Crystal record: NbWSe4 (Pmmn)

The starting structure is that of WSe2 (P6_3/mmc), with 1/2 of the W replaced by Nb in one ordered arrangement.

We optimised the atoms and lattice with plane-wave PBE+D3(BJ) in VASP, keeping the symmetry.

Computing times, on virtual CPUs of a shared server
Method | k-points | One run
PBE+D3(BJ) (VASP) | 10×3×6 | 5.1 min on 2 CPUs
r2SCAN+rVV10 (VASP) | 10×3×6 | 8.6 min on 4 CPUs
One run is the wall time to compute the 12-atom cell from scratch, at fixed geometry with those k-points, plus any analysis of its bands, orbitals and charges, which differs between methods.

The density of states is a broadened average over interpolated bands, and can be 20% or more from the value at the Fermi level itself. The orbitals' densities at the program's own Fermi level add up to more than the PBE+D3(BJ) density of states. Two such values in three are over 10% too low, and some by half.

Method | Formation energy (eV/atom) | Volume per atom (Å³) | Density of states within 0.4 eV of E_F (states/eV per atom)
PBE+D3(BJ) | −0.696 | 20.45 | 0.46

It has no band gap in PBE+D3(BJ), and the states at the Fermi level are mainly Nb d, W d and Se p.

The crystal is orthorhombic (Pmmn). Its primitive cell in extended XYZ format, in Å:
12
Lattice="3.3515 0 0 0 12.6197 0 0 0 5.8008" pbc="T T T"
Se 0 8.028 2.4
Se 1.676 1.718 3.401
Se 0 4.592 2.4
Se 1.676 10.902 3.401
Se 1.676 7.957 5.337
Se 0 1.647 0.464
Se 1.676 4.663 5.337
Se 0 10.973 0.464
Nb 1.676 6.31 3.33
Nb 0 0 2.471
W 0 6.31 0.536
W 1.676 0 5.265